Relaxed structures: Ba2ZrPbO6

In Ba2ZrPbO6, every Ba atom was replaced by Ca or Sr. Each began in the structure of Ba2ZrPbO6, and the atoms and the lattice relaxed within its symmetry.

Ba2ZrPbO6 (P4/mmm), relaxed in AM05 (Quantum ESPRESSO):
{"group": "P4/mmm", "cell": {"a": 5.983, "c": 4.252}, "sites": [["Ba", "2e", 0, 0.5, 0.5], ["O", "1b", 0, 0, 0.5], ["O", "1d", 0.5, 0.5, 0.5], ["O", "4j", 0.2449, 0.2449, 0], ["Pb", "1c", 0.5, 0.5, 0], ["Zr", "1a", 0, 0, 0]]}

Ca2ZrPbO6 (P4/mmm), unstable to distortion according to a learned potential, relaxed in LDA (SIESTA):
{"group": "P4/mmm", "cell": {"a": 5.815, "c": 4.137}, "sites": [["Ca", "2e", 0, 0.5, 0.5], ["O", "1b", 0, 0, 0.5], ["O", "1d", 0.5, 0.5, 0.5], ["O", "4j", 0.2452, 0.2452, 0], ["Pb", "1c", 0.5, 0.5, 0], ["Zr", "1a", 0, 0, 0]]}

Sr2ZrPbO6 (P4/mmm), unstable to distortion according to a learned potential, relaxed in AM05 (Quantum ESPRESSO):
{"group": "P4/mmm", "cell": {"a": 5.904, "c": 4.198}, "sites": [["O", "1b", 0, 0, 0.5], ["O", "1d", 0.5, 0.5, 0.5], ["O", "4j", 0.2457, 0.2457, 0], ["Pb", "1c", 0.5, 0.5, 0], ["Sr", "2e", 0, 0.5, 0.5], ["Zr", "1a", 0, 0, 0]]}

Sr2ZrPbO6 (P4/mmm), unstable to distortion according to a learned potential, relaxed in r2SCAN (VASP):
{"group": "P4/mmm", "cell": {"a": 5.925, "c": 4.212}, "sites": [["O", "1b", 0, 0, 0.5], ["O", "1d", 0.5, 0.5, 0.5], ["O", "4j", 0.2454, 0.2454, 0], ["Pb", "1c", 0.5, 0.5, 0], ["Sr", "2e", 0, 0.5, 0.5], ["Zr", "1a", 0, 0, 0]]}

Sr2ZrPbO6 (P4/mmm), unstable to distortion according to a learned potential, relaxed in LDA (SIESTA):
{"group": "P4/mmm", "cell": {"a": 5.86, "c": 4.168}, "sites": [["O", "1b", 0, 0, 0.5], ["O", "1d", 0.5, 0.5, 0.5], ["O", "4j", 0.2448, 0.2448, 0], ["Pb", "1c", 0.5, 0.5, 0], ["Sr", "2e", 0, 0.5, 0.5], ["Zr", "1a", 0, 0, 0]]}
